Trigonal NiPt4Ag3 from first principles

NiPt4Ag3 was built from IrCo4Ag3 (P3m1; itself made from Co by substitution) by replacing Co by Pt, then replacing Ir by Ni.

Method
VASP relaxed the cell in PBEsol, with PBE PAW potentials (Ni, Ag, Pt), a 500 eV cutoff, Gaussian smearing of 0.1 eV. That geometry also served for MS-B86bl (VASP). A copy was also relaxed with the machine-learned potential MACE-MPA-0.

Computing times, on virtual CPUs of a shared AMD EPYC server
Method | k-points | One run
PBEsol (VASP) | 16×16×2 | not given
MS-B86bl (VASP) | 16×16×2 | not given
r2SCAN (GPAW) | 16×16×2 | 13 min on 8 CPUs
MACE-MPA-0 | n/a | under 1 s on 1 CPU
PBEsol+DMFT (w2dynamics) | 18×18×2 | not given
One run is the wall time to compute the 8-atom cell from scratch, at fixed geometry with those k-points, plus any analysis of its bands, orbitals and charges, which differs between methods. DMFT's k-points and times are for primitive cells, which can have fewer atoms, and one run covers its bands and all the iterations of its loop.

MS-B86bl is a meta-GGA “made simple”, meant for molecules on metals. The density of states is a broadened average over interpolated bands, and can be 20% or more from the value at the Fermi level itself. Bulk NiPt4Ag3 was computed with parallel spins. At its relaxed geometry under PBEsol, one antiparallel start ends about 65 meV per magnetic atom higher, and no other order was tried.

Structure
The crystal is trigonal, P3m1 (No. 156), with a = 2.750 Å, c = 18.398 Å. Its sites are Pt 1b (1/3, 2/3, 0.0661), 1c (2/3, 1/3, 0.1934), 1b (1/3, 2/3, 0.3199), 1c (2/3, 1/3, 0.4472); Ag 1c (2/3, 1/3, 0.6738), 1b (1/3, 2/3, 0.8061), 1c (2/3, 1/3, 0.9372); Ni 1b (1/3, 2/3, 0.5563).

Stability
At 0 K, MACE-MPA-0 finds no imaginary vibration in a supercell of 32 atoms. In PBEsol it is unstable against its elements.

Properties
Formation energy (eV/atom): PBEsol gives 0.066, MACE-MPA-0 gives 0.060
Spin moment per atom (μB): PBEsol gives 0.17, MS-B86bl gives 0.17
Volume per atom (Å³): PBEsol gives 15.06, MACE-MPA-0 gives 15.94
Bulk modulus (GPa): MACE-MPA-0 gives 152
Density of states at E_F (states/eV per atom): PBEsol gives 1.11, MS-B86bl gives 0.79

It has no band gap in PBEsol, and the states at the Fermi level are mainly Pt d and Ni d. In Quantum ESPRESSO, PBEsol converged to another spin state. Dynamical mean-field theory (PBEsol+DMFT in w2dynamics; U = 8.5 eV and J = 0.93 eV on Ni d) describes the paramagnet at 600 K. Such results depend on U and J. The paramagnet is a Fermi liquid. It has a mass enhancement of 1.4 and no large unscreened d moment.